Relaxed structures: Bi2InSbTe6

In a sheet of Bi2InSbTe6, every Te atom was replaced by S or Se. Each began in the structure of Bi2InSbTe6, and the atoms and the in-plane lattice relaxed within its symmetry.

A sheet of Bi2InSbS6, relaxed in PBEsol (VASP):
10
Lattice="3.9003 0 0 0 6.7995 0 0 0 19.4783" pbc="T T F"
S 1.95 1.085 6.519
S 0 4.557 6.519
Bi 0 2.263 7.959
Sb 1.95 5.652 7.963
S 0 6.689 9.742
S 1.95 3.516 9.832
Bi 1.95 1.141 11.571
In 0 4.542 11.559
S 1.95 5.58 12.846
S 0 2.373 12.947

A sheet of Bi2InSbSe6, relaxed in PBEsol (VASP):
10
Lattice="4.0383 0 0 0 7.0239 0 0 0 19.8128" pbc="T T F"
Se 2.019 1.132 6.493
Se 0 4.717 6.49
Sb 2.019 5.85 8.043
Bi 0 2.34 8.06
Se 0 6.927 9.908
Se 2.019 3.627 9.999
Bi 2.019 1.17 11.807
In 0 4.676 11.811
Se 2.019 5.765 13.209
Se 0 2.428 13.312
